Crystal record: InGa4As4Bi (Imm2)

InGa4As4Bi was derived from InGa4As4Sb (Imm2; itself made from GaAs by substitution) by replacing Sb by Bi.

How was it computed?
Our DFT code relaxed the cell in r2SCAN, with our DFT code's soft PAW datasets, plane waves to 500 eV, Gaussian smearing of 0.02 eV. A copy was also relaxed with PBEsol (our DFT code).

Computing times, on virtual CPUs of a shared AMD EPYC server
Method | k-points | One run
r2SCAN (our DFT code) | 6×6×6 | 2.4 min on 1 CPU
PBEsol (our DFT code) | 6×6×6 | 84 s on 1 CPU
SCAN (VASP) | 6×6×6 | not given
TASK (VASP) | 6×6×6 | not given
One run is the wall time to compute the 10-atom cell from scratch, at fixed geometry with those k-points, plus any analysis of its bands, orbitals and charges, which differs between methods.

For the thermal conductivity, force constants were fitted to randomly displaced supercells, with k-meshes of their own, for the phonons' Boltzmann equation with three-phonon, four-phonon and isotope scattering. The crystal is perfect, ordered and at its 0 K volume, and conduction and scattering by electrons are left out. With r2SCAN or PBEsol, half of about 90 measured crystals came within a fifth and nine in ten within a factor of 2, not counting the softest and most anharmonic, for which no value is given. Where a gap was too narrow for Born charges, long-range dipole forces are left out, which in tests changed a value by up to about 10%. A random alloy can conduct several times less than an ordered one, and tens of times less if its masses differ widely. A learned potential lacks long-range dipole forces, and is typically 10 to 25% from DFT.

Where are the atoms?
{"space_group": "Imm2 (No. 44)", "abc_angstrom": [4.162, 4.163, 29.526], "angles": [90, 90, 90], "sites": [["Ga", "2a", 0, 0, 0.9956], ["Ga", "2a", 0, 0, 0.196], ["Ga", "2a", 0, 0, 0.8098], ["Ga", "2a", 0, 0, 0.4029], ["As", "2b", 0, 0.5, 0.1499], ["As", "2b", 0, 0.5, 0.3564], ["As", "2b", 0.5, 0, 0.4492], ["As", "2b", 0.5, 0, 0.0416], ["In", "2a", 0, 0, 0.5956], ["Bi", "2b", 0.5, 0, 0.253]]}

What does the calculation predict?
Method | Formation energy (eV/atom) | Volume per atom (Å³) | Mean lattice thermal conductivity at 300 K (W/(m K)) | Bulk modulus (GPa)
r2SCAN | −0.312 | 25.58 | 10.9 | n/a
PBEsol | −0.176 | 25.42 | 8.1 | 59

It has no band gap in r2SCAN. The tight-binding model GFN1-xTB has no result, as it failed a test of convergence.

What is known of its stability?
At 0 K, r2SCAN finds no imaginary vibration at the zone centre.